Fe2HgN2O8 (Fddd)

The starting structure is that of Pd2HgP2O8 (Fddd), with Pd replaced by Fe, and P replaced by N.

VASP relaxed the atoms and the lattice in PBE+U, with PBE PAW potentials (N, O, Fe_pv, Hg), a 520 eV cutoff, Gaussian smearing of 0.05 eV, U = 5.3 eV on Fe d and 4×4×4 k-points along the computed cell's own vectors. r2SCAN was run once at that geometry, with no U, from the same starting spins. The spins are collinear and spin–orbit coupling is left out, so no moment has an orbital part. An atom's moment is the part within a sphere round it, so the atoms' moments needn't add up to the cell's. In a test, such moments on V to Ni lay typically 0.2 to 0.4 μB from measured ordered moments. In a test, a search of spin orders like the one below ended with antiparallel spins for three in four known antiferromagnets, and with parallel ones for seven in eight ferromagnets.

Computing times, on virtual CPUs of a shared server
Method | k-points | Work | Runs | Total CPU time
PBE+U (VASP) | 4×4×4 | 1 cell of 26 atoms, relaxed | 7 | 7.2 h
r2SCAN (VASP) | 4×4×4 | 1 cell of 26 atoms, fixed geometry | 1 | 2.5 h
A total includes any relaxation, mostly from another method's geometry, and further runs for band edges, spin states, other properties or references, whose cells and meshes can differ.

The PBE+U formation energy is against the pure elements, each relaxed by the same method but with no U on Fe. It includes the fitted corrections of Wang et al. (2021) that the Materials Project uses: −0.687 eV for each O and −2.256 eV for each Fe. In a test on known compounds, such values lay typically 0.05 eV per atom from measured enthalpies, and over 0.18 in one case of ten. It doesn't show whether the crystal is stable against other compounds.

The crystal is orthorhombic (Fddd). Its 26-atom cell in POSCAR format:
Fe2HgN2O8
1.0
0 5.5623 7.6283
3.5149 0 7.6283
3.5149 5.5623 0
N O Fe Hg
4 16 4 2
Direct
0.9527 0.9527 0.5473
0.5473 0.5473 0.9527
0.2973 0.2973 0.7027
0.7027 0.7027 0.2973
0.7439 0.0608 0.757
0.4383 0.757 0.0608
0.757 0.4383 0.7439
0.0608 0.7439 0.4383
0.5061 0.1892 0.493
0.8117 0.493 0.1892
0.493 0.8117 0.5061
0.1892 0.5061 0.8117
0.1137 0.9029 0.5955
0.3879 0.5955 0.9029
0.5955 0.3879 0.1137
0.9029 0.1137 0.3879
0.1363 0.3471 0.6545
0.8621 0.6545 0.3471
0.6545 0.8621 0.1363
0.3471 0.1363 0.8621
0.125 0.625 0.125
0.125 0.125 0.625
0.125 0.125 0.125
0.625 0.125 0.125
0.75 0.75 0.75
0.5 0.5 0.5

Spin moments in μB, in the same order of atoms:
PBE+U: 0.00 0.00 0.00 0.00 −0.03 −0.03 0.03 0.03 −0.03 −0.03 0.03 0.03 0.03 0.03 −0.03 −0.03 0.03 0.03 −0.03 −0.03 3.74 3.74 −3.74 −3.74 0.00 0.00
r2SCAN: 0.00 0.00 0.00 0.00 −0.05 −0.05 0.05 0.05 −0.05 −0.05 0.05 0.05 0.06 0.06 −0.06 −0.06 0.06 0.06 −0.06 −0.06 3.65 3.65 −3.65 −3.65 0.00 0.00

Net spin moment of the 26-atom cell: PBE+U gives 0.00 μB, r2SCAN gives 0.00 μB
Formation energy: PBE+U gives −0.629 eV/atom
Volume: PBE+U gives 11.47 Å³ per atom

In PBE+U the state given has antiparallel spins that cancel, and a gap at the computed k-points. Its spins started with sizes of 5 μB on Fe. The crystal was first relaxed from a start with parallel spins, and two other patterns of signs were then tried at that geometry. The lower lay 5 meV per atom of Fe below the first state, so it was relaxed in its turn and is the one given. The first had parallel spins, with a net moment of 16.00 μB for this cell. So small a difference leaves the true order open. The relaxation kept the symmetry of the atoms and their starting spins. Any distortions of under 0.02 Å were then averaged out.